Relaxed structures: WMoO6

One point defect at a time was put into strained WMoO6: O vacancy (next to 1 W); Mo interstitial. The perfect cell has 32 atoms. Its lattice was held, and the atoms relaxed.

A neutral O vacancy (next to 1 W) in WMoO6 (P4mm), under -1.5% of biaxial strain in the (001) plane, 32-atom cell, relaxed in PBE (VASP):
{"group": "I4mm", "cell": {"a": 10.502, "c": 8.34}, "sites": [["Mo", "8c", 0.2488, 0.2488, 0.2913], ["O", "2a", 0, 0, 0.5019], ["O", "4b", 0, 0.5, 0.4897], ["O", "8c", 0.1215, 0.1215, 0.7803], ["O", "8c", 0.1221, 0.1221, 0.2306], ["O", "8c", 0.2357, 0.2357, 0.4948], ["O", "16e", 0.1261, 0.3731, 0.7411], ["W", "2a", 0, 0, 0.2793], ["W", "2a", 0, 0, 0.7252], ["W", "4b", 0, 0.5, 0.1997]]}

A neutral Mo interstitial in WMoO6 (P4mm), under -1.5% of biaxial strain in the (001) plane, 32-atom cell, spin-polarized, relaxed in PBE (VASP):
{"group": "Imm2", "cell": {"a": 10.502, "b": 10.502, "c": 8.34}, "sites": [["Mo", "2a", 0, 0, 0.0039], ["Mo", "4c", 0.2451, 0.5, 0.8097], ["Mo", "4c", 0.2466, 0, 0.7722], ["O", "4c", 0.2008, 0, 0.9832], ["O", "4c", 0.2327, 0.5, 0.015], ["O", "4d", 0, 0.205, 0.0127], ["O", "4d", 0, 0.2678, 0.483], ["O", "8e", 0.1234, 0.1273, 0.7242], ["O", "8e", 0.1245, 0.3759, 0.7511], ["O", "8e", 0.1259, 0.3744, 0.2495], ["O", "8e", 0.1272, 0.1228, 0.2753], ["W", "4d", 0, 0.2469, 0.2287], ["W", "4d", 0, 0.2549, 0.6931]]}
